Relaxed structures: TaNb2VO10

In TaNb2VO10, every V atom was replaced by P or As. Each began in the structure of TaNb2VO10, and the atoms and the lattice relaxed within its symmetry.

TaNb2VO10 (Pm), relaxed in r2SCAN (VASP):
{"group": "Pm", "cell": {"a": 5.389, "b": 3.479, "c": 12.152, "beta": 91.13}, "sites": [["Nb", "1b", 0.3542, 0.5, 0.6428], ["Nb", "1b", 0.6489, 0.5, 0.3587], ["O", "1a", 0.2098, 0, 0.6237], ["O", "1a", 0.2779, 0, 0.1128], ["O", "1a", 0.7681, 0, 0.8685], ["O", "1a", 0.7838, 0, 0.386], ["O", "1b", 0.1226, 0.5, 0.7868], ["O", "1b", 0.3672, 0.5, 0.2766], ["O", "1b", 0.4994, 0.5, 0.5025], ["O", "1b", 0.6256, 0.5, 0.7291], ["O", "1b", 0.8656, 0.5, 0.2224], ["O", "1b", 0.9733, 0.5, 0.9973], ["Ta", "1b", 0.1392, 0.5, 0.1365], ["V", "1b", 0.8643, 0.5, 0.8562]]}

TaNb2VO10 (Pm), relaxed in PBE (VASP):
{"group": "Pm", "cell": {"a": 5.635, "b": 3.522, "c": 11.95, "beta": 91.03}, "sites": [["Nb", "1b", 0.3445, 0.5, 0.6421], ["Nb", "1b", 0.6606, 0.5, 0.3596], ["O", "1a", 0.2125, 0, 0.6195], ["O", "1a", 0.2766, 0, 0.107], ["O", "1a", 0.7638, 0, 0.8717], ["O", "1a", 0.7806, 0, 0.3912], ["O", "1b", 0.0867, 0.5, 0.7777], ["O", "1b", 0.4041, 0.5, 0.2668], ["O", "1b", 0.4993, 0.5, 0.5024], ["O", "1b", 0.5914, 0.5, 0.738], ["O", "1b", 0.9036, 0.5, 0.2329], ["O", "1b", 0.9738, 0.5, 0.9983], ["Ta", "1b", 0.1516, 0.5, 0.1359], ["V", "1b", 0.8507, 0.5, 0.8571]]}

TaNb2PO10 (Pm), unstable to distortion according to a learned potential, relaxed in PBE (VASP):
{"group": "Pm", "cell": {"a": 5.577, "b": 3.454, "c": 11.437, "beta": 95.83}, "sites": [["Nb", "1b", 0.3516, 0.5, 0.6597], ["Nb", "1b", 0.6431, 0.5, 0.3683], ["O", "1a", 0.2251, 0, 0.6139], ["O", "1a", 0.2262, 0, 0.0984], ["O", "1a", 0.7844, 0, 0.3977], ["O", "1a", 0.8797, 0, 0.8389], ["O", "1b", 0.1389, 0.5, 0.7866], ["O", "1b", 0.362, 0.5, 0.2722], ["O", "1b", 0.5151, 0.5, 0.517], ["O", "1b", 0.6325, 0.5, 0.7631], ["O", "1b", 0.8542, 0.5, 0.2259], ["O", "1b", 0.896, 0.5, 0.9825], ["P", "1b", 0.8922, 0.5, 0.8436], ["Ta", "1b", 0.0991, 0.5, 0.1322]]}

TaNb2AsO10 (Pm), held on the lattice of TaNb2VO10, relaxed in r2SCAN (VASP):
{"group": "Pm", "cell": {"a": 5.391, "b": 3.479, "c": 12.15, "beta": 91.12}, "sites": [["As", "1b", 0.902, 0.5, 0.8494], ["Nb", "1b", 0.387, 0.5, 0.6563], ["Nb", "1b", 0.6079, 0.5, 0.3572], ["O", "1a", 0.2389, 0, 0.1146], ["O", "1a", 0.2508, 0, 0.6328], ["O", "1a", 0.7467, 0, 0.3784], ["O", "1a", 0.8091, 0, 0.857], ["O", "1b", 0.1901, 0.5, 0.7966], ["O", "1b", 0.3186, 0.5, 0.2791], ["O", "1b", 0.4933, 0.5, 0.5066], ["O", "1b", 0.6935, 0.5, 0.7269], ["O", "1b", 0.8186, 0.5, 0.2164], ["O", "1b", 0.9442, 0.5, 0.9928], ["Ta", "1b", 0.0993, 0.5, 0.1361]]}

TaNb2AsO10 (Pm), held on the lattice of TaNb2VO10, relaxed in PBE (VASP):
{"group": "Pm", "cell": {"a": 5.635, "b": 3.522, "c": 11.95, "beta": 91.03}, "sites": [["As", "1b", 0.8834, 0.5, 0.8503], ["Nb", "1b", 0.3713, 0.5, 0.6552], ["Nb", "1b", 0.6262, 0.5, 0.3586], ["O", "1a", 0.2433, 0, 0.1066], ["O", "1a", 0.2483, 0, 0.6285], ["O", "1a", 0.7499, 0, 0.3859], ["O", "1a", 0.7874, 0, 0.8584], ["O", "1b", 0.1573, 0.5, 0.7906], ["O", "1b", 0.3636, 0.5, 0.2681], ["O", "1b", 0.4867, 0.5, 0.5048], ["O", "1b", 0.6594, 0.5, 0.7314], ["O", "1b", 0.8664, 0.5, 0.2291], ["O", "1b", 0.938, 0.5, 0.997], ["Ta", "1b", 0.1189, 0.5, 0.1356]]}
